Relaxed structures: Sc2In2AlN5

Shear strain was applied to Sc2In2AlN5 between [100] and [010]. The strain is the decrease of the right angle between them, in hundredths of a radian. Indices refer to the conventional cell of the ordered crystal (Imm2). Only the atoms relaxed in the strained cells.

Sc2In2AlN5 (Imm2), +2.25% shear strain between [100] and [010], relaxed in PBE (VASP):
{"group": "C2", "cell": {"a": 5.522, "b": 15.916, "c": 3.179, "beta": 123.85}, "sites": [["Al", "2a", 0, 0.9996, 0], ["In", "2a", 0, 0.5966, 0], ["In", "2a", 0, 0.804, 0], ["N", "2b", 0, 0.091, 0.5], ["N", "2b", 0, 0.298, 0.5], ["N", "2b", 0, 0.4954, 0.5], ["N", "2b", 0, 0.7005, 0.5], ["N", "2b", 0, 0.9144, 0.5], ["Sc", "2a", 0, 0.1973, 0], ["Sc", "2a", 0, 0.4032, 0]]}

Sc2In2AlN5 (Imm2), +4.5% shear strain between [100] and [010], relaxed in PBE (VASP):
{"group": "C2", "cell": {"a": 5.463, "b": 15.916, "c": 3.18, "beta": 122.97}, "sites": [["Al", "2a", 0, 0.9997, 0], ["In", "2a", 0, 0.5966, 0], ["In", "2a", 0, 0.804, 0], ["N", "2b", 0, 0.091, 0.5], ["N", "2b", 0, 0.298, 0.5], ["N", "2b", 0, 0.4954, 0.5], ["N", "2b", 0, 0.7005, 0.5], ["N", "2b", 0, 0.9144, 0.5], ["Sc", "2a", 0, 0.1974, 0], ["Sc", "2a", 0, 0.4032, 0]]}

Sc2In2AlN5 (Imm2), +6.75% shear strain between [100] and [010], relaxed in PBE (VASP):
{"group": "C2", "cell": {"a": 5.405, "b": 15.916, "c": 3.181, "beta": 122.09}, "sites": [["Al", "2a", 0, 0.9997, 0], ["In", "2a", 0, 0.5966, 0], ["In", "2a", 0, 0.804, 0], ["N", "2b", 0, 0.091, 0.5], ["N", "2b", 0, 0.298, 0.5], ["N", "2b", 0, 0.4954, 0.5], ["N", "2b", 0, 0.7004, 0.5], ["N", "2b", 0, 0.9143, 0.5], ["Sc", "2a", 0, 0.1974, 0], ["Sc", "2a", 0, 0.4032, 0]]}
